Relaxed structures: LiO

Shear strain was applied to LiO between [0001] and [11-20]. The strain is the decrease of the right angle between them, in hundredths of a radian. Only the atoms relaxed in the strained cells.

LiO (P63/mmc), relaxed in r2SCAN+D3(BJ)-ATM (our DFT code):
{"group": "P6_3/mmc", "cell": {"a": 3.096, "c": 7.551}, "sites": [["Li", "2a", 0, 0, 0], ["Li", "2c", "1/3", "2/3", 0.25], ["O", "4f", "1/3", "2/3", 0.6489]]}

LiO (P63/mmc), +1.5% shear strain between [0001] and [11-20], relaxed in r2SCAN (our DFT code):
{"group": "C2/c", "cell": {"a": 3.112, "b": 5.39, "c": 7.596, "beta": 90.86}, "sites": [["Li", "4a", 0, 0, 0], ["Li", "4e", 0, 0.3334, 0.75], ["O", "8f", 0.0018, 0.3333, 0.3506]]}

LiO (P63/mmc), +1.5% shear strain between [0001] and [11-20], relaxed in PBEsol (our DFT code):
{"group": "C2/c", "cell": {"a": 3.123, "b": 5.409, "c": 7.565, "beta": 90.86}, "sites": [["Li", "4a", 0, 0, 0], ["Li", "4e", 0, 0.3334, 0.75], ["O", "8f", 0.0019, 0.3333, 0.3507]]}

LiO (P63/mmc), +3% shear strain between [0001] and [11-20], relaxed in r2SCAN (our DFT code):
{"group": "C2/c", "cell": {"a": 3.112, "b": 5.39, "c": 7.596, "beta": 91.72}, "sites": [["Li", "4a", 0, 0, 0], ["Li", "4e", 0, 0.3336, 0.75], ["O", "8f", 0.0037, 0.3331, 0.3506]]}

LiO (P63/mmc), +3% shear strain between [0001] and [11-20], relaxed in PBEsol (our DFT code):
{"group": "C2/c", "cell": {"a": 3.123, "b": 5.409, "c": 7.565, "beta": 91.72}, "sites": [["Li", "4a", 0, 0, 0], ["Li", "4e", 0, 0.3336, 0.75], ["O", "8f", 0.0037, 0.333, 0.3507]]}

LiO (P63/mmc), +4.5% shear strain between [0001] and [11-20], relaxed in r2SCAN (our DFT code):
{"group": "C2/c", "cell": {"a": 3.113, "b": 5.39, "c": 7.597, "beta": 92.58}, "sites": [["Li", "4a", 0, 0, 0], ["Li", "4e", 0, 0.3338, 0.75], ["O", "8f", 0.0055, 0.3327, 0.3506]]}

LiO (P63/mmc), +4.5% shear strain between [0001] and [11-20], relaxed in PBEsol (our DFT code):
{"group": "C2/c", "cell": {"a": 3.124, "b": 5.409, "c": 7.566, "beta": 92.58}, "sites": [["Li", "4a", 0, 0, 0], ["Li", "4e", 0, 0.3339, 0.75], ["O", "8f", 0.0056, 0.3327, 0.3507]]}

LiO (P63/mmc), +4.5% shear strain between [0001] and [11-20], relaxed in LDA (VASP):
{"group": "C2/c", "cell": {"a": 3.065, "b": 5.307, "c": 7.413, "beta": 92.58}, "sites": [["Li", "4a", 0, 0, 0], ["Li", "4e", 0, 0.3341, 0.75], ["O", "8f", 0.0056, 0.3324, 0.3523]]}

LiO (P63/mmc), +4.5% shear strain between [0001] and [11-20], relaxed in r2SCAN+D3(BJ)-ATM (our DFT code):
{"group": "C2/c", "cell": {"a": 3.097, "b": 5.363, "c": 7.553, "beta": 92.58}, "sites": [["Li", "4a", 0, 0, 0], ["Li", "4e", 0, 0.3338, 0.75], ["O", "8f", 0.0054, 0.3327, 0.3511]]}
